Relaxed structures: Cs4BiNbCl12

In Cs4BiNbCl12, every Nb atom was replaced by V or Ta. Each began in the structure of Cs4BiNbCl12, and the atoms and the lattice relaxed within its symmetry.

Cs4BiNbCl12 (R-3m), relaxed in PBE (VASP):
{"group": "R-3m", "cell": {"a": 7.747, "c": 38.265}, "sites": [["Bi", "3b", 0, 0, 0.5], ["Cl", "18h", 0.006, 0.503, 0.1241], ["Cl", "18h", 0.0434, 0.5217, 0.6309], ["Cs", "6c", 0, 0, 0.1369], ["Cs", "6c", 0, 0, 0.3874], ["Nb", "3a", 0, 0, 0]]}
